Relaxed structures: Hg2GeSe4

In Hg2GeSe4, a fraction x of the Ge atoms was replaced by Ti. Every composition used one cell of 14 atoms with 2 of these sites, and the atoms and the lattice relaxed.

Hg2GeSe4 (C2), relaxed in r2SCAN (VASP):
{"group": "C2", "cell": {"a": 8.152, "b": 11.479, "c": 5.763, "beta": 134.98}, "sites": [["Ge", "2b", 0, 0.2498, 0.5], ["Hg", "2a", 0, 0.5003, 0], ["Hg", "2b", 0, 0.7503, 0.5], ["Se", "4c", 0.1932, 0.1199, 0.9509], ["Se", "4c", 0.2429, 0.8799, 0.436]]}

Hg2GeSe4 (C2), relaxed in PBEsol (VASP):
{"group": "C2", "cell": {"a": 8.049, "b": 11.276, "c": 5.689, "beta": 134.94}, "sites": [["Ge", "2b", 0, 0.2498, 0.5], ["Hg", "2a", 0, 0.5003, 0], ["Hg", "2b", 0, 0.7502, 0.5], ["Se", "4c", 0.1894, 0.1162, 0.9551], ["Se", "4c", 0.2352, 0.8836, 0.4247]]}

Hg4TiGeSe8 (C2), relaxed in PBEsol (VASP):
{"group": "C2", "cell": {"a": 8.061, "b": 11.332, "c": 8.077, "beta": 90.01}, "sites": [["Ge", "2a", 0, 0.9988, 0], ["Hg", "2a", 0, 0.5066, 0], ["Hg", "2b", 0, 0.9922, 0.5], ["Hg", "4c", 0.249, 0.749, 0.245], ["Se", "4c", 0.0309, 0.3714, 0.2692], ["Se", "4c", 0.0402, 0.8642, 0.7748], ["Se", "4c", 0.2251, 0.1332, 0.0412], ["Se", "4c", 0.2338, 0.6321, 0.531], ["Ti", "2b", 0, 0.5024, 0.5]]}

Hg4TiGeSe8 (C2), relaxed in LDA (CP2K):
{"group": "C2", "cell": {"a": 7.972, "b": 11.163, "c": 7.989, "beta": 90.01}, "sites": [["Ge", "2a", 0, 0.999, 0], ["Hg", "2a", 0, 0.5064, 0], ["Hg", "2b", 0, 0.9923, 0.5], ["Hg", "4c", 0.2487, 0.749, 0.2457], ["Se", "4c", 0.0333, 0.3702, 0.269], ["Se", "4c", 0.0425, 0.8633, 0.7749], ["Se", "4c", 0.2251, 0.1342, 0.0429], ["Se", "4c", 0.2341, 0.6333, 0.5341], ["Ti", "2b", 0, 0.5023, 0.5]]}

Hg2TiSe4 (C2), relaxed in r2SCAN (VASP):
{"group": "C2", "cell": {"a": 8.249, "b": 11.545, "c": 5.833, "beta": 135.0}, "sites": [["Hg", "2a", 0, 0.4998, 0], ["Hg", "2b", 0, 0.7501, 0.5], ["Se", "4c", 0.2033, 0.1219, 0.4482], ["Se", "4c", 0.2447, 0.8782, 0.0417], ["Ti", "2b", 0, 0.25, 0.5]]}

Hg2TiSe4 (C2), relaxed in PBEsol (VASP):
{"group": "C2", "cell": {"a": 8.103, "b": 11.338, "c": 5.73, "beta": 134.98}, "sites": [["Hg", "2a", 0, 0.4993, 0], ["Hg", "2b", 0, 0.75, 0.5], ["Se", "4c", 0.1966, 0.1184, 0.4337], ["Se", "4c", 0.2362, 0.8819, 0.0401], ["Ti", "2b", 0, 0.2502, 0.5]]}

Hg2TiSe4 (C2), relaxed in LDA (CP2K):
{"group": "C2", "cell": {"a": 8.008, "b": 11.167, "c": 5.663, "beta": 134.98}, "sites": [["Hg", "2a", 0, 0.4993, 0], ["Hg", "2b", 0, 0.7499, 0.5], ["Se", "4c", 0.194, 0.117, 0.428], ["Se", "4c", 0.2331, 0.8833, 0.0396], ["Ti", "2b", 0, 0.2502, 0.5]]}
